Relaxed structures: CuZnAs

Biaxial strain was applied to CuZnAs in the (11-20) plane. Positive strain is tensile. Indices refer to the conventional cell of the ordered crystal (P63mc). The atoms and the rest of the lattice relaxed, so that the only stress is the imposed one.

CuZnAs (P63mc), -1.5% biaxial strain in the (11-20) plane, relaxed in r2SCAN (VASP):
{"group": "Cmc2_1", "cell": {"a": 4.197, "b": 7.081, "c": 7.036}, "sites": [["As", "4a", 0, 0.328, 0.5397], ["Cu", "4a", 0, 0.0084, 0.0002], ["Zn", "4a", 0, 0.343, 0.8818]]}

CuZnAs (P63mc), -1.5% biaxial strain in the (11-20) plane, relaxed in PBEsol (GPAW):
{"group": "Cmc2_1", "cell": {"a": 4.185, "b": 7.056, "c": 7.004}, "sites": [["As", "4a", 0, 0.3281, 0.5404], ["Cu", "4a", 0, 0.0083, 0.9985], ["Zn", "4a", 0, 0.3425, 0.8828]]}

CuZnAs (P63mc), -3% biaxial strain in the (11-20) plane, relaxed in r2SCAN (VASP):
{"group": "Cmc2_1", "cell": {"a": 4.244, "b": 6.973, "c": 6.929}, "sites": [["As", "4a", 0, 0.3227, 0.5382], ["Cu", "4a", 0, 0.016, 0.0018], ["Zn", "4a", 0, 0.3507, 0.8817]]}

CuZnAs (P63mc), -3% biaxial strain in the (11-20) plane, relaxed in PBEsol (GPAW):
{"group": "Cmc2_1", "cell": {"a": 4.233, "b": 6.948, "c": 6.897}, "sites": [["As", "4a", 0, 0.3201, 0.5394], ["Cu", "4a", 0, 0.0186, 0.9994], ["Zn", "4a", 0, 0.3535, 0.8829]]}

CuZnAs (P63mc), -4.5% biaxial strain in the (11-20) plane, relaxed in r2SCAN (VASP):
{"group": "Cmc2_1", "cell": {"a": 4.289, "b": 6.865, "c": 6.821}, "sites": [["As", "4a", 0, 0.3158, 0.5373], ["Cu", "4a", 0, 0.0247, 0.0029], ["Zn", "4a", 0, 0.3597, 0.8815]]}

CuZnAs (P63mc), -4.5% biaxial strain in the (11-20) plane, relaxed in PBEsol (GPAW):
{"group": "Cmc2_1", "cell": {"a": 4.28, "b": 6.841, "c": 6.79}, "sites": [["As", "4a", 0, 0.3077, 0.5387], ["Cu", "4a", 0, 0.0332, 0.0016], ["Zn", "4a", 0, 0.3686, 0.8814]]}

CuZnAs (P63mc), -4.5% biaxial strain in the (11-20) plane, other dimensions held, relaxed in r2SCAN (VASP):
{"group": "Cmc2_1", "cell": {"a": 4.15, "b": 6.865, "c": 6.821}, "sites": [["As", "4a", 0, 0.3166, 0.5364], ["Cu", "4a", 0, 0.0218, 0.0061], ["Zn", "4a", 0, 0.3565, 0.8791]]}

CuZnAs (P63mc), -4.5% biaxial strain in the (11-20) plane, other dimensions held, relaxed in PBEsol (GPAW):
{"group": "Cmc2_1", "cell": {"a": 4.136, "b": 6.841, "c": 6.79}, "sites": [["As", "4a", 0, 0.3038, 0.539], ["Cu", "4a", 0, 0.0349, 0.0044], ["Zn", "4a", 0, 0.3707, 0.8783]]}
